Relaxed structures: Ta13Mo3

One point defect at a time was put into Ta13Mo3: Mo vacancy (next to 1 Mo and 7 Ta); Ta vacancy (site 5 of 7); He interstitial. The perfect cell has 32 atoms. Its lattice was held, and the atoms relaxed.

Ta13Mo3 (Amm2), relaxed in r2SCAN:
{"group": "Amm2", "cell": {"a": 6.535, "b": 9.189, "c": 9.348}, "sites": [["Mo", "2b", 0.5, 0, 0.5028], ["Mo", "4c", 0.2514, 0, 0.7521], ["Ta", "2a", 0, 0, 0.5073], ["Ta", "2a", 0, 0, 0], ["Ta", "2b", 0.5, 0, 0.9978], ["Ta", "4c", 0.2527, 0, 0.2539], ["Ta", "4d", 0, 0.242, 0.7532], ["Ta", "4e", 0.5, 0.2415, 0.7519], ["Ta", "8f", 0.2536, 0.2452, 0.5019]]}

Ta13Mo3 (Amm2), relaxed in PBEsol:
{"group": "Amm2", "cell": {"a": 6.486, "b": 9.135, "c": 9.281}, "sites": [["Mo", "2b", 0.5, 0, 0.503], ["Mo", "4c", 0.2513, 0, 0.7519], ["Ta", "2a", 0, 0, 0.0001], ["Ta", "2a", 0, 0, 0.507], ["Ta", "2b", 0.5, 0, 0.9981], ["Ta", "4c", 0.2525, 0, 0.2538], ["Ta", "4d", 0, 0.2429, 0.7531], ["Ta", "4e", 0.5, 0.2424, 0.7519], ["Ta", "8f", 0.2532, 0.2458, 0.5021]]}

A neutral Mo vacancy (next to 1 Mo and 7 Ta) in Ta13Mo3 (Amm2), 32-atom cell, relaxed in r2SCAN:
31
Lattice="0 -9.1889 0 6.5354 -4.5945 4.6738 -6.5354 4.5945 4.6738" pbc="T T T"
Ta -0.019 -4.594 0.039
Mo -1.638 -4.594 2.343
Ta 1.644 -9.189 2.364
Ta -0.036 -6.851 2.371
Mo 1.639 -4.594 2.362
Ta -0.036 -2.338 2.371
Ta -1.673 0 2.382
Ta -3.309 -4.594 4.598
Ta 4.889 -11.458 4.693
Mo 3.274 -9.189 4.708
Ta -1.664 -6.94 4.689
Ta 1.663 -6.913 4.659
Ta 4.889 -6.92 4.693
Ta -0.016 -4.594 4.699
Ta 3.287 -4.594 4.688
Ta 1.663 -2.276 4.659
Ta -4.882 -2.218 4.742
Ta -1.664 -2.248 4.689
Mo -3.255 0 4.681
Ta -4.882 2.218 4.742
Ta 0.038 -9.189 4.807
Ta 3.2 -11.319 7.029
Ta 3.2 -7.059 7.029
Ta 0.052 -7.027 7.043
Ta -1.621 -4.594 7.025
Ta -3.236 -2.251 7.032
Ta 0.052 -2.162 7.043
Mo -1.666 0 7.032
Ta -3.236 2.251 7.032
Ta 1.656 -4.594 7.056
Ta 0.043 -9.189 9.288

A neutral Mo vacancy (next to 1 Mo and 7 Ta) in Ta13Mo3 (Amm2), 32-atom cell, relaxed in PBEsol:
31
Lattice="0 -9.135 0 6.4863 -4.5675 4.6403 -6.4863 4.5675 4.6403" pbc="T T T"
Ta -0.016 -4.567 0.04
Ta 1.63 -9.135 2.346
Ta 3.27 -6.814 2.34
Mo -1.625 -4.567 2.326
Mo 1.625 -4.567 2.345
Ta 3.27 -2.321 2.34
Ta -0.032 -6.821 2.352
Ta -0.032 -2.314 2.352
Ta -1.654 0 2.363
Ta 1.647 -6.871 4.631
Ta -3.282 -4.567 4.568
Ta 1.647 -2.264 4.631
Ta 4.853 -11.394 4.66
Mo 3.247 -9.135 4.673
Ta -1.648 -6.893 4.657
Ta 4.853 -6.876 4.66
Ta -0.015 -4.567 4.668
Ta 3.26 -4.567 4.656
Ta -4.846 -2.215 4.703
Ta -1.648 -2.242 4.657
Mo -3.229 0 4.651
Ta -4.846 2.215 4.703
Ta 0.039 -9.135 4.769
Ta 3.183 -11.263 6.977
Ta 0.047 -6.978 6.993
Ta 3.183 -7.006 6.977
Ta -1.615 -4.567 6.98
Ta 1.643 -4.567 7.005
Ta 0.047 -2.157 6.993
Mo -1.653 0 6.98
Ta 0.041 -9.135 9.221

A neutral Ta vacancy (site 5 of 7) in Ta13Mo3 (Amm2), 32-atom cell, relaxed in r2SCAN (doubtful: the result may have an error that comes from the set-up or the analysis):
31
Lattice="0 -9.1889 0 6.5354 -4.5945 4.6738 -6.5354 4.5945 4.6738" pbc="T T T"
Ta 0 -9.148 0.03
Ta 0 -4.659 0.123
Mo -1.653 -4.578 2.347
Mo 1.653 -4.578 2.347
Ta 1.685 -9.234 2.391
Ta -3.21 -6.819 2.356
Ta 0 -6.846 2.364
Ta 3.21 -6.819 2.356
Ta -3.247 -2.353 2.354
Ta 0 -2.38 2.359
Ta 3.247 -2.353 2.354
Ta -1.685 -0.045 2.391
Ta 4.954 -6.928 4.575
Ta 0 -4.663 4.59
Ta -4.954 2.261 4.575
Ta 4.846 -11.449 4.658
Mo 3.28 -9.186 4.701
Ta -1.688 -6.946 4.731
Ta 1.688 -6.946 4.731
Ta -3.249 -4.59 4.652
Ta 3.249 -4.59 4.652
Ta -4.846 -2.26 4.658
Mo -3.28 0.003 4.701
Ta 0 -9.163 4.752
Ta -1.582 -2.265 4.797
Ta 1.582 -2.265 4.797
Mo 1.616 -9.217 7.045
Ta 0 -6.939 7.044
Ta -1.564 -4.501 7.031
Ta 1.564 -4.501 7.031
Mo -1.616 -0.028 7.045

A neutral Ta vacancy (site 5 of 7) in Ta13Mo3 (Amm2), 32-atom cell, relaxed in PBEsol (doubtful: the result may have an error that comes from the set-up or the analysis):
31
Lattice="0 -9.135 0 6.4863 -4.5675 4.6403 -6.4863 4.5675 4.6403" pbc="T T T"
Ta 0 -9.098 0.025
Ta 0 -4.624 0.116
Ta -3.197 -6.784 2.34
Ta 0 -6.816 2.347
Ta 3.197 -6.784 2.34
Mo -1.642 -4.552 2.33
Mo 1.642 -4.552 2.33
Ta 0 -2.357 2.343
Ta -3.227 -2.336 2.338
Ta 3.227 -2.336 2.338
Ta 1.672 -9.18 2.371
Ta -1.672 -0.045 2.371
Ta 4.814 -11.386 4.629
Ta 4.917 -6.883 4.552
Ta -3.228 -4.563 4.622
Ta 0 -4.631 4.562
Ta 3.228 -4.563 4.622
Ta -4.814 -2.251 4.629
Ta -4.917 2.252 4.552
Ta 0 -9.113 4.714
Mo 3.254 -9.132 4.669
Ta -1.673 -6.9 4.694
Ta 1.673 -6.9 4.694
Mo -3.254 0.003 4.669
Ta -1.573 -2.253 4.757
Ta 1.573 -2.253 4.757
Mo 1.604 -9.162 6.99
Ta 0 -6.896 6.99
Ta -1.553 -4.478 6.981
Ta 1.553 -4.478 6.981
Mo -1.604 -0.027 6.99

A neutral He interstitial in Ta13Mo3 (Amm2), 32-atom cell, relaxed in r2SCAN:
33
Lattice="0 -9.1889 0 6.5354 -4.5945 4.6738 -6.5354 4.5945 4.6738" pbc="T T T"
Ta 0 -4.578 0.084
He 0 -8.619 1.81
Ta -3.271 -6.821 2.392
Ta 3.271 -6.821 2.392
Ta 0 -6.68 2.424
Mo -1.645 -4.579 2.392
Mo 1.645 -4.579 2.392
Ta -3.279 -2.379 2.393
Ta 0 -2.386 2.416
Ta 3.279 -2.379 2.393
Ta 1.781 -9.239 2.483
Ta -1.781 -0.05 2.483
Ta 4.875 -11.423 4.712
Mo 3.272 -9.192 4.744
Ta -1.65 -6.924 4.73
Ta 1.65 -6.924 4.73
Ta 4.886 -6.931 4.728
Ta -3.269 -4.594 4.697
Ta 0 -4.592 4.72
Ta 3.269 -4.594 4.697
Ta -1.655 -2.276 4.744
Ta 1.655 -2.276 4.744
Ta -4.875 -2.234 4.712
Mo -3.272 -0.003 4.744
Ta -4.886 2.258 4.728
Ta 0 -0.01 4.802
Mo 1.642 -9.193 7.055
Ta 0 -6.941 7.055
Ta -1.643 -4.593 7.074
Ta 1.643 -4.593 7.074
Ta 0 -2.238 7.072
Mo -1.642 -0.004 7.055
Ta 0 -0.019 9.231

A neutral He interstitial in Ta13Mo3 (Amm2), 32-atom cell, relaxed in PBEsol:
33
Lattice="0 -9.135 0 6.4863 -4.5675 4.6403 -6.4863 4.5675 4.6403" pbc="T T T"
Ta 0 -4.554 0.082
He 0 -8.574 1.794
Ta -3.246 -6.788 2.375
Ta 3.246 -6.788 2.375
Ta 0 -6.651 2.407
Mo -1.634 -4.551 2.374
Mo 1.634 -4.551 2.374
Ta -3.254 -2.36 2.376
Ta 0 -2.361 2.395
Ta 3.254 -2.36 2.376
Ta 1.764 -9.182 2.462
Ta -1.764 -0.047 2.462
Ta 4.841 -11.365 4.683
Mo 3.25 -9.137 4.714
Ta -1.637 -6.877 4.699
Ta 1.637 -6.877 4.699
Ta 4.85 -6.887 4.693
Ta -3.242 -4.567 4.666
Ta 0 -4.562 4.686
Ta 3.242 -4.567 4.666
Ta -1.639 -2.265 4.709
Ta 1.639 -2.265 4.709
Ta -4.841 -2.23 4.683
Mo -3.25 -0.002 4.714
Ta -4.85 2.248 4.693
Ta 0 -0.006 4.757
Mo 1.632 -9.139 7.002
Ta 0 -6.894 7.008
Ta -1.628 -4.567 7.025
Ta 1.628 -4.567 7.025
Ta 0 -2.231 7.019
Mo -1.632 -0.004 7.002
Ta 0 -0.021 9.168
